Relaxed structures: SnPtS4

The amount of In in strained SnPtS4 was varied, by putting it in place of one Pt atom in cells of 54 and 24 atoms. In each cell the atoms and the lattice normal to the strained plane relaxed.

In substituting for Pt in SnPtS4 (P-3m1), under +2% of biaxial strain in the (0001) plane, 11.1% In, relaxed in PBE+D3(BJ):
{"group": "R-3m", "cell": {"a": 11.06, "c": 30.96}, "sites": [["In", "3a", 0, 0, 0], ["Pt", "6c", 0, 0, 0.3326], ["Pt", "18f", 0, 0.3358, 0], ["S", "18h", 0.0923, 0.5461, 0.6267], ["S", "18h", 0.1065, 0.5533, 0.7841], ["S", "18h", 0.1082, 0.2163, 0.7875], ["S", "18h", 0.1103, 0.2206, 0.6296], ["S", "18h", 0.1107, 0.2215, 0.2952], ["S", "18h", 0.1109, 0.5555, 0.1192], ["Sn", "3b", 0, 0, 0.5], ["Sn", "6c", 0, 0, 0.1627], ["Sn", "18g", 0, 0.3338, 0.5]]}
